Trigonal Cu2AlBiO6 from first principles

Cu2AlBiO6 was modelled from Mg2GaBiO6 (R3) by replacing Mg by Cu, then replacing Ga by Al.

How was it computed?
r2SCAN: meta-GGA DFT (our DFT code), gave the structure
PBEsol: plane-wave DFT (our DFT code), relaxed for itself
RPA@r2SCAN: random-phase approximation (VASP), at the r2SCAN geometry

Computing times, on virtual CPUs of a shared AMD EPYC server
Method | k-points | One run
r2SCAN (our DFT code) | 7×7×7 | 71 s on 1 CPU
PBEsol (our DFT code) | 7×7×7 | 50 s on 1 CPU
TPSS (VASP) | 7×7×7 | not given
TASK (VASP) | 7×7×7 | not given
HSE06 (our DFT code) | 7×7×7 | 72 s on 6 CPUs
RPA@r2SCAN (VASP) | n/a | not given
PBEsol+DMFT (w2dynamics) | 8×8×8 | not given
One run is the wall time to compute the 10-atom cell from scratch, at fixed geometry with those k-points, plus any analysis of its bands, orbitals and charges, which differs between methods. The RPA's time for a cell covers about twenty starts of its program, on the primitive cell and several k-meshes, which count as one run. DMFT's k-points and times are for primitive cells, which can have fewer atoms, and one run covers its bands and all the iterations of its loop.

The RPA's numerical error is about 5 meV per atom in a crystal with a clear gap and 15 in one without, or at times three times that, so it doesn't resolve smaller differences. The density of states is a broadened average over interpolated bands, and can be 20% or more from the value at the Fermi level itself.

What does the calculation predict?
Property | Method and value
Formation energy (eV/atom) | r2SCAN gives −1.293, PBEsol gives −1.217, RPA@r2SCAN gives −1.257
Volume per atom (Å³) | r2SCAN gives 10.55, PBEsol gives 10.53
Bulk modulus (GPa) | PBEsol gives 157
Density of states at E_F (states/eV per atom) | r2SCAN gives 0.50, PBEsol gives 0.63
Shear modulus (GPa) | PBEsol gives 49
Debye temperature from elasticity (K) | PBEsol gives 397

It has no band gap in r2SCAN, and the states at the Fermi level are mainly O p and Cu d. Dynamical mean-field theory (PBEsol+DMFT in w2dynamics; U = 9.4 eV and J = 0.98 eV on Cu d; a static U of 8 eV on O p) describes the paramagnet at 600 K. Such results depend on U and J, and some true Mott insulators stay metals. The paramagnet is a Fermi liquid. It has a mass enhancement of 1.3 and no large unscreened d moment.

What is known of its stability?
At 0 K, r2SCAN finds no imaginary vibration at the zone centre, though the hybrid HSE06 in our DFT code finds it unstable, with imaginary vibration at the zone centre (down to 379i cm⁻¹).

Where are the atoms?
The crystal is trigonal, R3 (No. 146, hexagonal axes), with a = 5.141 Å, c = 13.828 Å. Its sites are O 9b (0.3176, 0.3222, 0.1130), 9b (0.1011, 0.3584, 0.2692); Cu 3a (0, 0, 0.1967), 3a (0, 0, 0.7070); Al 3a (0, 0, 0.5057); Bi 3a (0, 0, 0.9851).